Tetragonal LiSr2AgO4 from first principles

The starting structure is a calculated one, made by putting other elements into a structure from the Materials Project or the Crystallography Open Database and relaxing it with the learned potential PET-OMat.

How was it computed?
PBEsol: plane-wave DFT (Quantum ESPRESSO), gave the structure
G0W0@LDA: many-body GW (ABINIT), at the PBEsol geometry
SevenNet-l3i5: machine-learned potential, relaxed for itself

Computing times, on virtual CPUs of a shared Intel Xeon server
Method | k-points | One run
PBEsol (Quantum ESPRESSO) | 5×5×8 | 3.1 min on 1 CPU
r2SCAN (VASP) | 5×5×8 | not given
HSE06 (VASP) | 3×3×5 | not given
B3PW91 (VASP) | 3×3×5 | not given
G0W0@LDA (ABINIT) | 2×2×4 | not given
evGW@r2SCAN (VASP) | 2×2×4 | not given
RPA@r2SCAN (VASP) | n/a | not given
SevenNet-l3i5 | n/a | under 1 s on 1 CPU
One run is the wall time to compute the 8-atom cell from scratch, at fixed geometry with those k-points, plus any analysis of its bands, orbitals and charges, which differs between methods. Semilocal runs correct the energies, forces and stresses of HSE06 (VASP) and B3PW91 (VASP) for a coarse k-mesh, and a single run's time leaves them out. The RPA's time for a cell covers about twenty starts of its program, on the primitive cell and several k-meshes, which count as one run.

The G0W0@LDA gap is rough, as its k-mesh is coarse.

What does the calculation predict?
Band gap (eV): PBEsol gives 0.78, G0W0@LDA gives 2.39
Formation energy (eV/atom): PBEsol gives −1.902, SevenNet-l3i5 gives −1.788
Volume per atom (Å³): PBEsol gives 13.60, SevenNet-l3i5 gives 14.40
Bulk modulus (GPa): PBEsol gives 95, SevenNet-l3i5 gives 75
Harmonic-mean electron mass (m_e): PBEsol gives 1.061
Shear modulus (GPa): PBEsol gives 51, SevenNet-l3i5 gives 40

In PBEsol the valence edge is mainly O p; the conduction edge is mainly O p and Ag d. evGW@r2SCAN tends to overestimate gaps. The self-consistent evGW@r2SCAN in the program VASP gives a band gap of 3.21 eV.

What is known of its stability?
At 0 K, PBEsol finds no imaginary vibration at the zone centre. The RPA's numerical error is about 5 meV per atom in a crystal with a clear gap and 15 in one without, or at times three times that, so it doesn't resolve smaller differences. In RPA@r2SCAN (VASP), at the PBEsol geometry and so with some strain energy, this crystal's formation energy from the elements is −2.007 eV/atom.

Where are the atoms?
The crystal is tetragonal (P4/mmm). Its primitive cell in extended XYZ format, in Å:
8
Lattice="5.6817 0 0 0 5.6817 0 0 0 3.37" pbc="T T T"
Li 0 0 0
O 1.424 1.424 0
O 4.257 4.257 0
O 4.257 1.424 0
O 1.424 4.257 0
Sr 0 2.841 1.685
Sr 2.841 0 1.685
Ag 2.841 2.841 0